Crystal record: TiWTa2 (C2/m)

TiWTa2 was derived from TiWMo2 (C2/m; itself made from Mo by substitution) by replacing Mo by Ta.

The geometry is from PBEsol (GPAW, 550 eV cutoff) under symmetry constraints. Single-point runs followed with LAK (VASP). Values from the machine-learned potential MACE-MPA-0 and optB88-vdW (VASP) follow a separate relaxation.

Computing times, on virtual CPUs of a shared server
Method | k-points | One run
PBEsol (GPAW) | 8×8×14 | 2.1 min on 4 CPUs
optB88-vdW (VASP) | 8×8×14 | not given
LAK (VASP) | 8×8×14 | not given
MACE-MPA-0 | n/a | under 1 s on 1 CPU
One run is the wall time to compute the 4-atom cell from scratch, at fixed geometry with those k-points, plus any analysis of its bands, orbitals and charges, which differs between methods.

The density of states is a broadened average over interpolated bands, and can be 20% or more from the value at the Fermi level itself. The Fermi velocity is from interpolated bands, which at times puts it 10 to 20% too low.

The crystal is monoclinic, C2/m (No. 12), with a = 5.584 Å, b = 9.082 Å, c = 2.795 Å, β = 109.4°. Its sites are Ti 2d (0, 1/2, 1/2); Ta 4e (1/4, 1/4, 0); W 2c (0, 0, 1/2).

At 0 K, MACE-MPA-0 finds no imaginary vibration in a supercell of 64 atoms.

Property | PBEsol | MACE-MPA-0 | LAK | optB88-vdW
Formation energy (eV/atom) | 0.003 | 0.003 | n/a | −0.008
Volume per atom (Å³) | 16.71 | 17.12 | n/a | 17.15
Bulk modulus (GPa) | n/a | 190 | n/a | n/a
Density of states at E_F (states/eV per atom) | 1.31 | n/a | 1.16 | 1.37
Mean Fermi velocity (10⁵ m/s) | 4.3 | n/a | 4.5 | 4.2

It has no band gap in PBEsol, and the states at the Fermi level are mainly Ta d and Ti d.